Relaxed structures: V2NbMoS8

In V2NbMoS8, one V atom in 4 was replaced by Ti, Cd or Hf. All runs used one cell of 24 atoms, in which the atoms and the lattice relaxed.

V2NbMoS8 (Imm2), spin-polarized, relaxed in rVV10:
{"group": "Imm2", "cell": {"a": 3.262, "b": 24.254, "c": 5.653}, "sites": [["Mo", "2a", 0, 0, 0.6642], ["Nb", "2b", 0, 0.5, 0.6704], ["S", "4d", 0, 0.0657, 0.3375], ["S", "4d", 0, 0.1889, 0.6664], ["S", "4d", 0, 0.311, 0.6667], ["S", "4d", 0, 0.4355, 0.3288], ["V", "4d", 0, 0.2501, 0.3333]]}

Ti substituting for V in V2NbMoS8 (Imm2), 1 in 4, spin-polarized, relaxed in rVV10:
24
Lattice="-6.5689 0 0.0001 3.2844 -0.0039 5.6914 1.6422 12.0987 -2.8539" pbc="T T T"
V -4.915 6.047 -0.948
V -1.654 6.047 -0.948
S -1.641 10.512 -0.932
S 1.641 10.512 -0.932
S -1.675 4.557 0.923
S 1.675 4.558 0.923
S -1.676 7.54 0.923
S 1.675 7.541 0.923
Nb -4.926 0 0.973
Nb -1.642 0.001 0.974
S -3.285 1.586 1.926
S 0.001 1.586 1.925
V -3.285 6.048 1.877
Ti 0 6.047 1.891
S 0 10.541 1.864
S 3.284 10.541 1.864
Mo -3.284 -0.003 3.781
Mo 0 -0.002 3.781
S 0 4.552 3.826
S 3.284 4.577 3.786
S 0 7.534 3.827
S 3.284 7.51 3.789
S -1.643 1.552 4.719
S 1.643 1.553 4.718

Cd substituting for V in V2NbMoS8 (Imm2), 1 in 4, spin-polarized, relaxed in rVV10:
24
Lattice="-6.6295 -0.0003 0 3.3148 0.0012 5.7453 1.6578 12.1698 -2.8703" pbc="T T T"
S -3.314 7.631 -1.732
V -4.95 6.086 -0.947
V -1.679 6.086 -0.947
S -1.653 10.598 -0.932
S 1.653 10.603 -0.929
S -4.807 4.536 0.862
S -1.822 4.536 0.862
S -1.825 7.636 0.858
S 1.826 7.636 0.857
Mo -1.657 12.163 0.947
Nb -4.972 0 0.979
Nb -1.658 0.011 0.982
S -3.318 1.575 1.949
S 0.002 1.585 1.944
V -3.314 6.083 1.889
Cd 0.001 6.083 1.914
S 0.002 10.616 1.894
S 3.313 10.629 1.898
Mo 0 0.001 3.818
S 3.315 4.622 3.829
S 3.315 7.548 3.827
S 0 4.532 4.028
S -1.662 1.54 4.76
S 1.661 1.545 4.757

Hf substituting for V in V2NbMoS8 (Imm2), 1 in 4, spin-polarized, relaxed in rVV10:
24
Lattice="-6.6233 0 0.0001 3.3116 -0.0059 5.7387 1.6559 12.1204 -2.8819" pbc="T T T"
V -4.946 6.058 -0.953
V -1.677 6.058 -0.953
S -1.653 10.543 -0.945
S 1.654 10.545 -0.944
S -1.74 4.531 0.898
S 1.739 4.531 0.898
S -1.74 7.585 0.9
S 1.739 7.585 0.9
Mo -1.656 12.115 0.93
Nb -4.967 0 0.982
Nb -1.656 0.004 0.982
S -3.313 1.576 1.946
S 0.001 1.577 1.943
V -3.312 6.056 1.879
Hf 0 6.055 1.904
S 0.001 10.569 1.875
S 3.312 10.572 1.876
Mo 0 -0.003 3.813
S 3.311 4.597 3.815
S 3.311 7.507 3.818
S 0 4.525 3.913
S 0 7.579 3.914
S -1.658 1.54 4.757
S 1.658 1.542 4.756
